Relaxed structures: Co3AgCu4

Shear strain was applied to Co3AgCu4 between [100] and [010]. The strain is the decrease of the right angle between them, in hundredths of a radian. Indices refer to the conventional cell of the ordered crystal (Cm). Only the atoms relaxed in the strained cells.

Co3AgCu4 (Cm), spin-polarized, relaxed in PBEsol:
{"group": "Cm", "cell": {"a": 17.15, "b": 2.539, "c": 4.442, "beta": 103.39}, "sites": [["Ag", "2a", 0.188, 0, 0.8584], ["Co", "2a", 0.0537, 0.5, 0.9128], ["Co", "2a", 0.3231, 0.5, 0.1348], ["Co", "2a", 0.4374, 0, 0.1056], ["Cu", "2a", 0.0594, 0, 0.4066], ["Cu", "2a", 0.1867, 0.5, 0.3531], ["Cu", "2a", 0.3145, 0, 0.6243], ["Cu", "2a", 0.4372, 0.5, 0.6044]]}

Co3AgCu4 (Cm), +1.12% shear strain between [100] and [010], spin-polarized, relaxed in r2SCAN:
8
Lattice="-0.0144 -2.5533 0 -1.0472 -0.0058 4.3883 -8.6511 1.2284 0.0236" pbc="T T T"
Co -1.193 -1.299 0.451
Co -3.191 -0.017 0.583
Cu -5.81 -0.031 1.558
Cu -8.073 -1.317 1.841
Cu -1.727 -0.017 2.645
Cu -3.874 -1.294 2.727
Ag -6.298 -1.311 3.777
Co -8.685 -0.036 4.066

Co3AgCu4 (Cm), +1.12% shear strain between [100] and [010], spin-polarized, relaxed in PBEsol:
8
Lattice="-0.0142 -2.5387 0 -1.0268 -0.0057 4.3216 -8.5678 1.2213 0.0029" pbc="T T T"
Co -1.19 -1.284 0.457
Co -3.172 -0.014 0.584
Cu -5.735 -0.031 1.527
Cu -7.982 -1.315 1.76
Cu -1.697 -0.013 2.612
Cu -3.829 -1.284 2.699
Ag -6.239 -1.304 3.711
Co -8.591 -0.047 3.948

Co3AgCu4 (Cm), +2.25% shear strain between [100] and [010], spin-polarized, relaxed in r2SCAN:
8
Lattice="-0.0288 -2.5533 0.0001 -1.0472 -0.0116 4.3883 -8.6439 1.1797 0.0236" pbc="T T T"
Co -1.201 -1.326 0.451
Co -3.192 -0.039 0.583
Cu -5.809 -0.065 1.556
Cu -8.08 -1.351 1.843
Cu -1.727 -0.036 2.644
Cu -3.881 -1.314 2.727
Ag -6.305 -1.347 3.775
Co -8.684 -0.062 4.069

Co3AgCu4 (Cm), +2.25% shear strain between [100] and [010], spin-polarized, relaxed in PBEsol:
8
Lattice="-0.0286 -2.5387 0 -1.0268 -0.0115 4.3216 -8.5606 1.1729 0.0029" pbc="T T T"
Co -1.198 -1.299 0.456
Co -3.172 -0.028 0.585
Cu -5.735 -0.062 1.525
Cu -7.989 -1.361 1.761
Cu -1.697 -0.027 2.612
Cu -3.836 -1.298 2.7
Ag -6.246 -1.339 3.709
Co -8.592 -0.095 3.95

Co3AgCu4 (Cm), +3.38% shear strain between [100] and [010], spin-polarized, relaxed in r2SCAN:
8
Lattice="-0.0433 -2.5533 0.0001 -1.0472 -0.0174 4.3883 -8.6366 1.1309 0.0235" pbc="T T T"
Co -1.209 -1.349 0.449
Co -3.193 -0.057 0.583
Cu -5.808 -0.097 1.554
Cu -8.087 -1.39 1.846
Cu -1.728 -0.055 2.641
Cu -3.888 -1.332 2.729
Ag -6.312 -1.382 3.773
Co -8.684 -0.097 4.073

Co3AgCu4 (Cm), +3.38% shear strain between [100] and [010], spin-polarized, relaxed in PBEsol:
8
Lattice="-0.0429 -2.5387 0 -1.0268 -0.0173 4.3216 -8.5535 1.1245 0.0029" pbc="T T T"
Co -1.205 -1.314 0.455
Co -3.173 -0.041 0.587
Cu -5.733 -0.093 1.522
Cu -7.997 -1.408 1.763
Cu -1.697 -0.04 2.611
Cu -3.842 -1.312 2.702
Ag -6.252 -1.374 3.706
Co -8.592 -0.142 3.952
